Relaxed structures: Ca3ZnO4

One point defect at a time was put into Ca3ZnO4: O vacancy (next to 5 Ca and 1 Zn); Zn vacancy. The perfect cell has 32 atoms. Its lattice was held, and the atoms relaxed.

Ca3ZnO4 (Cmmm), relaxed in SG4 (VASP):
{"group": "Cmmm", "cell": {"a": 6.536, "b": 9.383, "c": 3.298}, "sites": [["Ca", "2a", 0, 0, 0], ["Ca", "4f", 0.25, 0.25, 0.5], ["O", "4h", 0.2349, 0.5, 0.5], ["O", "4i", 0, 0.2494, 0], ["Zn", "2b", 0, 0.5, 0]]}

A neutral O vacancy (next to 5 Ca and 1 Zn) in Ca3ZnO4 (Cmmm), 32-atom cell, relaxed in r2SCAN (VASP):
{"group": "Fmm2", "cell": {"a": 6.628, "b": 13.156, "c": 18.814}, "sites": [["Ca", "4a", 0, 0, 0.5039], ["Ca", "4a", 0, 0, 0.9983], ["Ca", "8c", 0, 0.2458, 0.2477], ["Ca", "16e", 0.2411, 0.1292, 0.874], ["Ca", "16e", 0.2473, 0.123, 0.1256], ["O", "4a", 0, 0, 0.1172], ["O", "4a", 0, 0, 0.624], ["O", "4a", 0, 0, 0.8739], ["O", "8c", 0, 0.2469, 0.3734], ["O", "8c", 0, 0.25, 0.1195], ["O", "16e", 0.2378, 0.1216, 0.7494], ["O", "16e", 0.2437, 0.1312, 0.4982], ["Zn", "4a", 0, 0, 0.2771], ["Zn", "4a", 0, 0, 0.7498], ["Zn", "8c", 0, 0.2438, 0.5053]]}

A neutral O vacancy (next to 5 Ca and 1 Zn) in Ca3ZnO4 (Cmmm), 32-atom cell, relaxed in PBEsol (VASP):
{"group": "Fmm2", "cell": {"a": 6.587, "b": 13.057, "c": 18.76}, "sites": [["Ca", "4a", 0, 0, 0.5035], ["Ca", "4a", 0, 0, 0.9985], ["Ca", "8c", 0, 0.2456, 0.2477], ["Ca", "16e", 0.2413, 0.1294, 0.874], ["Ca", "16e", 0.2478, 0.1227, 0.1258], ["O", "4a", 0, 0, 0.1168], ["O", "4a", 0, 0, 0.6218], ["O", "4a", 0, 0, 0.8744], ["O", "8c", 0, 0.247, 0.3719], ["O", "8c", 0, 0.2498, 0.1204], ["O", "16e", 0.2375, 0.1215, 0.7494], ["O", "16e", 0.2448, 0.1316, 0.4981], ["Zn", "4a", 0, 0, 0.2767], ["Zn", "4a", 0, 0, 0.7516], ["Zn", "8c", 0, 0.2454, 0.5061]]}

A neutral O vacancy (next to 5 Ca and 1 Zn) in Ca3ZnO4 (Cmmm), 32-atom cell, relaxed in SG4 (VASP):
{"group": "Fmm2", "cell": {"a": 6.596, "b": 13.071, "c": 18.765}, "sites": [["Ca", "4a", 0, 0, 0.0014], ["Ca", "4a", 0, 0, 0.4964], ["Ca", "8c", 0, 0.2457, 0.7522], ["Ca", "16e", 0.2414, 0.1293, 0.126], ["Ca", "16e", 0.2478, 0.1229, 0.8743], ["O", "4a", 0, 0, 0.1254], ["O", "4a", 0, 0, 0.3778], ["O", "4a", 0, 0, 0.8828], ["O", "8c", 0, 0.2471, 0.6279], ["O", "8c", 0, 0.2498, 0.8794], ["O", "16e", 0.2379, 0.1215, 0.2506], ["O", "16e", 0.2449, 0.1315, 0.5018], ["Zn", "4a", 0, 0, 0.249], ["Zn", "4a", 0, 0, 0.7246], ["Zn", "8c", 0, 0.2455, 0.4942]]}

A neutral Zn vacancy in Ca3ZnO4 (Cmmm), 32-atom cell, spin-polarized, relaxed in r2SCAN (VASP):
{"group": "Fmmm", "cell": {"a": 6.628, "b": 13.156, "c": 18.814}, "sites": [["Ca", "8h", 0, 0.2347, 0], ["Ca", "8i", 0, 0, 0.2519], ["Ca", "32p", 0.2492, 0.1243, 0.3752], ["O", "8i", 0, 0, 0.1341], ["O", "8i", 0, 0, 0.3754], ["O", "16k", 0.25, 0.1345, 0.25], ["O", "16m", 0, 0.2475, 0.1258], ["O", "16o", 0.2081, 0.1247, 0.5], ["Zn", "4b", 0, 0, 0.5], ["Zn", "8c", 0, 0.25, 0.25]]}

A neutral Zn vacancy in Ca3ZnO4 (Cmmm), 32-atom cell, spin-polarized, relaxed in PBEsol (VASP):
{"group": "Fmmm", "cell": {"a": 6.587, "b": 13.057, "c": 18.76}, "sites": [["Ca", "8h", 0, 0.2368, 0], ["Ca", "8i", 0, 0, 0.2522], ["Ca", "32p", 0.2499, 0.1241, 0.1241], ["O", "8i", 0, 0, 0.1353], ["O", "8i", 0, 0, 0.3753], ["O", "16k", 0.25, 0.1345, 0.25], ["O", "16m", 0, 0.2481, 0.1259], ["O", "16o", 0.2132, 0.1257, 0.5], ["Zn", "4b", 0, 0, 0.5], ["Zn", "8c", 0, 0.25, 0.25]]}
